Orthorhombic In6AsSb5 from first principles

The starting structure is that of InSb (Pm-3m), with 1/6 of the Sb replaced by As in one ordered arrangement.

Method
We optimised the atoms and lattice with plane-wave r2SCAN in VASP, keeping the symmetry. For comparison we relaxed it with PBEsol (VASP).

Computing times, on virtual CPUs of a shared Intel Xeon server
Method | k-points | One run
r2SCAN (VASP) | 9×4×4 | 3.3 min on 8 CPUs
PBEsol (VASP) | 9×4×4 | 2.5 min on 4 CPUs
v2-sregTM (VASP) | 9×4×4 | 5.7 min on 4 CPUs
HSE06 (VASP) | 10×4×4 | 57 min on 16 CPUs
One run is the wall time to compute the 12-atom cell from scratch, at fixed geometry with those k-points, plus any analysis of its bands, orbitals and charges, which differs between methods. HSE06 (VASP) takes its exact exchange from every second k-point along each axis.

A machine-learned potential finds that this structure, once disturbed, distorts and gains at least 76 meV per atom. Optical values are for the mean permittivity over polarisations, from direct transitions, broadened by 0.1 eV or more, and lack excitons, local fields and phonons. They have a k-mesh of their own (12×6×6), which can leave them a few per cent off. Free electrons have Gaussian fillings of 0.2 eV here, and an assumed damping of 0.1 eV. In tests on known metals, the reflectance of orange or red light was typically 5 points off, but up to 30 in coloured ones such as copper and gold. In tests on known crystals, the index and extinction at 193 nm were typically 0.1 off, and at times 0.6.

Structure
The crystal is orthorhombic (Pmmm). Its primitive cell in fractional coordinates:
a, b, c = 3.922, 7.964, 10.193 Å; α, β, γ = 90°, 90°, 90°
As 0.5 0.5 0.5
In 0 0.222 0
In 0 0.2759 0.3435
In 0 0.2759 0.6565
In 0 0.778 0
In 0 0.7241 0.3435
In 0 0.7241 0.6565
Sb 0.5 0.5 0.1433
Sb 0.5 0.5 0.8567
Sb 0.5 0 0.1924
Sb 0.5 0 0.5
Sb 0.5 0 0.8076

Stability
At 0 K, the machine-learned potential PET-OMat-S finds it unstable, with imaginary vibration at the zone centre (down to 54i cm⁻¹). In r2SCAN it is unstable against its elements.

Properties
Formation energy (eV/atom): r2SCAN gives 0.130, PBEsol gives 0.081
Volume per atom (Å³): r2SCAN gives 26.53, PBEsol gives 25.44
Reflectance at 589 nm (%): r2SCAN gives 76.0, PBEsol gives 79.9
Refractive index at 589 nm: r2SCAN gives 2.92, PBEsol gives 2.63
Extinction coefficient at 193 nm: r2SCAN gives 2.26, PBEsol gives 2.23

It has no band gap in r2SCAN. It has none in HSE06 either.